Relaxed structures: TiCo

Films of TiCo with (110) faces were cut to different thicknesses. Each has the bulk's composition, and bare surfaces. The in-plane lattice was held at the bulk's, and all atoms relaxed.

The (110) surface of TiCo (Pm-3m), 4.1 Å film, spin-polarized, relaxed in PBEsol (Quantum ESPRESSO):
4
Lattice="2.9387 0 0 0 4.156 0 0 0 15.0738" pbc="T T F"
Ti 0 2.078 6.469
Co 1.469 0 6.76
Co 1.469 2.078 8.314
Ti 0 0 8.604

The (110) surface of TiCo (Pm-3m), 6.2 Å film, spin-polarized, relaxed in PBEsol (Quantum ESPRESSO):
6
Lattice="2.9387 0 0 0 4.156 0 0 0 17.1477" pbc="T T F"
Ti 0 2.078 6.443
Co 1.469 0 6.715
Ti 0 0 8.574
Co 1.469 2.078 8.574
Co 1.469 0 10.432
Ti 0 2.078 10.705

The (110) surface of TiCo (Pm-3m), 8.3 Å film, spin-polarized, relaxed in PBEsol (Quantum ESPRESSO):
8
Lattice="2.9387 0 0 0 4.156 0 0 0 19.2215" pbc="T T F"
Ti 0 2.078 6.44
Co 1.469 0 6.742
Co 1.469 2.078 8.535
Ti 0 0 8.567
Co 1.469 0 10.687
Ti 0 2.078 10.654
Co 1.469 2.078 12.48
Ti 0 0 12.781

The (110) surface of TiCo (Pm-3m), 10.4 Å film, spin-polarized, relaxed in PBEsol (Quantum ESPRESSO):
10
Lattice="2.9387 0 0 0 4.156 0 0 0 21.2953" pbc="T T F"
Ti 0 2.078 6.452
Co 1.469 0 6.745
Ti 0 0 8.568
Co 1.469 2.078 8.559
Co 1.469 0 10.648
Ti 0 2.078 10.648
Ti 0 0 12.727
Co 1.469 2.078 12.736
Co 1.469 0 14.551
Ti 0 2.078 14.844
